Relaxed structures: Sr2GeO4

Biaxial strain was applied to Sr2GeO4 in the (001) plane. Positive strain is tensile. Indices refer to the conventional cell of the ordered crystal (I4/mmm). The atoms and the rest of the lattice relaxed, so that the only stress is the imposed one.

Sr2GeO4 (I4/mmm), relaxed in r2SCAN (our DFT code):
{"group": "I4/mmm", "cell": {"a": 3.835, "c": 12.348}, "sites": [["Ge", "2a", 0, 0, 0], ["O", "4c", 0, 0.5, 0], ["O", "4e", 0, 0, 0.1537], ["Sr", "4e", 0, 0, 0.3557]]}

Sr2GeO4 (I4/mmm), relaxed in PBEsol+D3(BJ)-ATM (our DFT code):
{"group": "I4/mmm", "cell": {"a": 3.804, "c": 12.201}, "sites": [["Ge", "2a", 0, 0, 0], ["O", "4c", 0, 0.5, 0], ["O", "4e", 0, 0, 0.1556], ["Sr", "4e", 0, 0, 0.3552]]}

Sr2GeO4 (I4/mmm), -1% biaxial strain in the (001) plane, relaxed in r2SCAN (our DFT code):
{"group": "I4/mmm", "cell": {"a": 3.797, "c": 12.434}, "sites": [["Ge", "2a", 0, 0, 0], ["O", "4c", 0, 0.5, 0], ["O", "4e", 0, 0, 0.1536], ["Sr", "4e", 0, 0, 0.3551]]}

Sr2GeO4 (I4/mmm), -1% biaxial strain in the (001) plane, relaxed in PBEsol (VASP):
{"group": "I4/mmm", "cell": {"a": 3.799, "c": 12.378}, "sites": [["Ge", "2a", 0, 0, 0], ["O", "4c", 0, 0.5, 0], ["O", "4e", 0, 0, 0.1548], ["Sr", "4e", 0, 0, 0.3551]]}

Sr2GeO4 (I4/mmm), +1% biaxial strain in the (001) plane, relaxed in r2SCAN (our DFT code):
{"group": "I4/mmm", "cell": {"a": 3.873, "c": 12.265}, "sites": [["Ge", "2a", 0, 0, 0], ["O", "4c", 0, 0.5, 0], ["O", "4e", 0, 0, 0.1537], ["Sr", "4e", 0, 0, 0.3562]]}

Sr2GeO4 (I4/mmm), +2% biaxial strain in the (001) plane, relaxed in r2SCAN (our DFT code):
{"group": "I4/mmm", "cell": {"a": 3.912, "c": 12.187}, "sites": [["Ge", "2a", 0, 0, 0], ["O", "4c", 0, 0.5, 0], ["O", "4e", 0, 0, 0.1537], ["Sr", "4e", 0, 0, 0.3568]]}

Sr2GeO4 (I4/mmm), +2% biaxial strain in the (001) plane, relaxed in PBEsol (VASP):
{"group": "I4/mmm", "cell": {"a": 3.914, "c": 12.133}, "sites": [["Ge", "2a", 0, 0, 0], ["O", "4c", 0, 0.5, 0], ["O", "4e", 0, 0, 0.1549], ["Sr", "4e", 0, 0, 0.3568]]}

Sr2GeO4 (I4/mmm), +2% biaxial strain in the (001) plane, relaxed in PBEsol+D3(BJ)-ATM (our DFT code):
{"group": "I4/mmm", "cell": {"a": 3.881, "c": 12.048}, "sites": [["Ge", "2a", 0, 0, 0], ["O", "4c", 0, 0.5, 0], ["O", "4e", 0, 0, 0.1557], ["Sr", "4e", 0, 0, 0.3563]]}

Sr2GeO4 (I4/mmm), +2% biaxial strain in the (001) plane, relaxed in r2SCAN+D3(BJ)-ATM (our DFT code):
{"group": "I4/mmm", "cell": {"a": 3.9, "c": 12.163}, "sites": [["Ge", "2a", 0, 0, 0], ["O", "4c", 0, 0.5, 0], ["O", "4e", 0, 0, 0.154], ["Sr", "4e", 0, 0, 0.3566]]}

Sr2GeO4 (I4/mmm), +2% biaxial strain in the (001) plane, other dimensions held, relaxed in r2SCAN (our DFT code):
{"group": "I4/mmm", "cell": {"a": 3.912, "c": 12.348}, "sites": [["Ge", "2a", 0, 0, 0], ["O", "4c", 0, 0.5, 0], ["O", "4e", 0, 0, 0.1528], ["Sr", "4e", 0, 0, 0.357]]}

Sr2GeO4 (I4/mmm), +2% biaxial strain in the (001) plane, other dimensions held, relaxed in PBEsol (VASP):
{"group": "I4/mmm", "cell": {"a": 3.914, "c": 12.292}, "sites": [["Ge", "2a", 0, 0, 0], ["O", "4c", 0, 0.5, 0], ["O", "4e", 0, 0, 0.154], ["Sr", "4e", 0, 0, 0.3569]]}
